Relaxed structures: ScZr2Fe

The outermost plane of Fe on both faces of a (001) film of ScZr2Fe was replaced by Mn, Co or Ru. The film has 24 atoms in its cell. They relaxed, at the in-plane lattice that an earlier step gave it.

A (001) film of ScZr2Fe, about 8 Å thick (on the ordered crystal's own axes), relaxed in PBEsol:
24
Lattice="6.2753 0 0 0 8.7574 0 0 0 20.525" pbc="T T F"
Fe 2.39 2.189 6.678
Sc 6.089 6.568 7.011
Zr 4.219 0.675 7.06
Zr 4.219 3.704 7.06
Zr 1.154 0.526 7.987
Zr 1.154 3.853 7.987
Sc 2.966 6.568 8.181
Fe 5.563 2.189 8.4
Fe 0.732 6.568 9.188
Sc 3.301 2.189 9.676
Zr 5.115 4.911 9.757
Zr 5.115 8.225 9.757
Sc 0.163 2.189 10.849
Zr 1.977 4.911 10.768
Zr 1.977 8.225 10.768
Fe 3.869 6.568 11.337
Fe 2.426 2.189 12.125
Sc 6.104 6.568 12.344
Zr 4.292 0.526 12.538
Zr 4.292 3.853 12.538
Zr 1.082 0.675 13.465
Zr 1.082 3.704 13.465
Sc 2.951 6.568 13.514
Fe 5.528 2.189 13.847

A (001) film of ScZr2Fe, about 8 Å thick (on the ordered crystal's own axes), relaxed in r2SCAN:
24
Lattice="6.2753 0 0 0 8.7574 0 0 0 20.525" pbc="T T F"
Fe 2.379 2.189 6.548
Sc 6.099 6.568 6.864
Zr 4.217 0.683 7
Zr 4.217 3.696 7
Zr 1.144 0.508 7.899
Zr 1.144 3.87 7.899
Sc 2.97 6.568 8.129
Fe 5.579 2.189 8.367
Fe 0.726 6.568 9.105
Sc 3.286 2.189 9.65
Zr 5.128 4.922 9.77
Zr 5.128 8.215 9.77
Zr 1.99 4.922 10.755
Zr 1.99 8.215 10.755
Sc 0.149 2.189 10.875
Fe 3.864 6.568 11.42
Fe 2.441 2.189 12.158
Sc 6.108 6.568 12.396
Zr 4.282 0.508 12.626
Zr 4.282 3.87 12.626
Zr 1.08 0.683 13.525
Zr 1.08 3.696 13.525
Sc 2.961 6.568 13.661
Fe 5.516 2.189 13.977

A (001) film of ScZr2Fe, about 8 Å thick (on the ordered crystal's own axes), with Mn for the outermost Fe, relaxed in PBEsol:
24
Lattice="6.2753 0 0 0 8.7574 0 0 0 20.1626" pbc="T T F"
Mn 2.432 2.189 6.463
Zr 4.213 0.678 6.849
Zr 4.213 3.7 6.849
Sc 6.085 6.568 6.853
Zr 1.157 0.539 7.802
Zr 1.157 3.84 7.802
Sc 2.949 6.568 7.999
Fe 5.573 2.189 8.238
Fe 0.715 6.568 9.022
Sc 3.308 2.189 9.483
Zr 5.109 4.905 9.576
Zr 5.109 8.231 9.576
Zr 1.971 4.905 10.587
Zr 1.971 8.231 10.587
Sc 0.17 2.189 10.679
Fe 3.852 6.568 11.141
Fe 2.435 2.189 11.925
Sc 6.086 6.568 12.164
Zr 4.294 0.539 12.361
Zr 4.294 3.84 12.361
Zr 1.075 0.678 13.314
Zr 1.075 3.7 13.314
Sc 2.947 6.568 13.31
Mn 5.57 2.189 13.699

A (001) film of ScZr2Fe, about 8 Å thick (on the ordered crystal's own axes), with Mn for the outermost Fe, relaxed in r2SCAN:
24
Lattice="6.2753 0 0 0 8.7574 0 0 0 20.1626" pbc="T T F"
Mn 2.42 2.189 6.348
Sc 6.11 6.568 6.731
Zr 4.205 0.683 6.766
Zr 4.205 3.696 6.766
Zr 1.142 0.532 7.732
Zr 1.142 3.847 7.732
Sc 2.949 6.568 7.942
Fe 5.579 2.189 8.198
Fe 0.713 6.568 8.96
Sc 3.309 2.189 9.457
Zr 5.122 4.911 9.584
Zr 5.122 8.225 9.584
Zr 1.984 4.911 10.579
Zr 1.984 8.225 10.579
Sc 0.171 2.189 10.706
Fe 3.851 6.568 11.202
Fe 2.441 2.189 11.965
Sc 6.087 6.568 12.22
Zr 4.28 0.532 12.431
Zr 4.28 3.847 12.431
Zr 1.067 0.683 13.397
Zr 1.067 3.696 13.397
Sc 2.972 6.568 13.432
Mn 5.558 2.189 13.815

A (001) film of ScZr2Fe, about 8 Å thick (on the ordered crystal's own axes), with Co for the outermost Fe, spin-polarized, relaxed in PBEsol:
24
Lattice="6.2753 0 0 0 8.7574 0 0 0 20.1626" pbc="T T F"
Co 2.372 2.189 6.462
Sc 6.099 6.568 6.814
Zr 4.236 0.656 6.898
Zr 4.236 3.723 6.898
Zr 1.129 0.508 7.79
Zr 1.129 3.871 7.79
Sc 2.981 6.568 7.997
Fe 5.558 2.189 8.19
Fe 0.75 6.568 9.006
Sc 3.287 2.189 9.506
Zr 5.12 4.916 9.594
Zr 5.12 8.22 9.594
Zr 1.982 4.916 10.569
Zr 1.982 8.22 10.569
Sc 0.15 2.189 10.657
Fe 3.887 6.568 11.156
Fe 2.421 2.189 11.973
Sc 6.118 6.568 12.166
Zr 4.266 0.508 12.373
Zr 4.266 3.871 12.373
Zr 1.099 0.656 13.264
Zr 1.099 3.723 13.264
Sc 2.962 6.568 13.348
Co 5.51 2.189 13.7

A (001) film of ScZr2Fe, about 8 Å thick (on the ordered crystal's own axes), with Co for the outermost Fe, spin-polarized, relaxed in r2SCAN (doubtful):
24
Lattice="6.2753 0 0 0 8.7574 0 0 0 20.1626" pbc="T T F"
Co 2.372 2.189 6.175
Sc 6.077 6.568 6.702
Zr 4.226 0.662 6.84
Zr 4.226 3.717 6.84
Zr 1.113 0.519 7.663
Zr 1.113 3.86 7.663
Sc 2.969 6.568 7.922
Fe 5.569 2.189 8.167
Fe 0.75 6.568 8.93
Sc 3.301 2.189 9.504
Zr 5.15 4.926 9.612
Zr 5.15 8.21 9.612
Zr 2.013 4.926 10.551
Zr 2.013 8.21 10.551
Sc 0.164 2.189 10.658
Fe 3.887 6.568 11.233
Fe 2.432 2.189 11.996
Sc 6.107 6.568 12.241
Zr 4.251 0.519 12.5
Zr 4.251 3.86 12.5
Zr 1.088 0.662 13.322
Zr 1.088 3.717 13.322
Sc 2.939 6.568 13.461
Co 5.509 2.189 13.987

A (001) film of ScZr2Fe, about 8 Å thick (on the ordered crystal's own axes), with Ru for the outermost Fe, relaxed in PBEsol:
24
Lattice="6.2753 0 0 0 8.7574 0 0 0 20.1626" pbc="T T F"
Ru 2.36 2.189 6.322
Sc 6.084 6.568 6.801
Zr 4.283 0.652 6.879
Zr 4.283 3.727 6.879
Zr 1.13 0.505 7.778
Zr 1.13 3.873 7.778
Sc 2.975 6.568 7.999
Fe 5.561 2.189 8.254
Fe 0.725 6.568 8.992
Sc 3.273 2.189 9.459
Zr 5.107 4.919 9.595
Zr 5.107 8.217 9.595
Zr 1.969 4.919 10.567
Zr 1.969 8.217 10.567
Sc 0.135 2.189 10.704
Fe 3.863 6.568 11.17
Fe 2.423 2.189 11.909
Sc 6.112 6.568 12.164
Zr 4.268 0.505 12.385
Zr 4.268 3.873 12.385
Zr 1.145 0.652 13.284
Zr 1.145 3.727 13.284
Sc 2.946 6.568 13.361
Ru 5.498 2.189 13.84

A (001) film of ScZr2Fe, about 8 Å thick (on the ordered crystal's own axes), with Ru for the outermost Fe, relaxed in r2SCAN:
24
Lattice="6.2753 0 0 0 8.7574 0 0 0 20.1626" pbc="T T F"
Ru 2.377 2.189 6.201
Sc 6.096 6.568 6.646
Zr 4.291 0.657 6.826
Zr 4.291 3.721 6.826
Zr 1.114 0.49 7.666
Zr 1.114 3.889 7.666
Sc 2.977 6.568 7.953
Fe 5.577 2.189 8.26
Fe 0.712 6.568 8.914
Sc 3.242 2.189 9.409
Zr 5.113 4.926 9.621
Zr 5.113 8.21 9.621
Zr 1.975 4.926 10.541
Zr 1.975 8.21 10.541
Sc 0.105 2.189 10.753
Fe 3.85 6.568 11.248
Fe 2.439 2.189 11.903
Sc 6.115 6.568 12.21
Zr 4.252 0.49 12.496
Zr 4.252 3.889 12.496
Zr 1.153 0.657 13.337
Zr 1.153 3.721 13.337
Sc 2.958 6.568 13.517
Ru 5.515 2.189 13.962
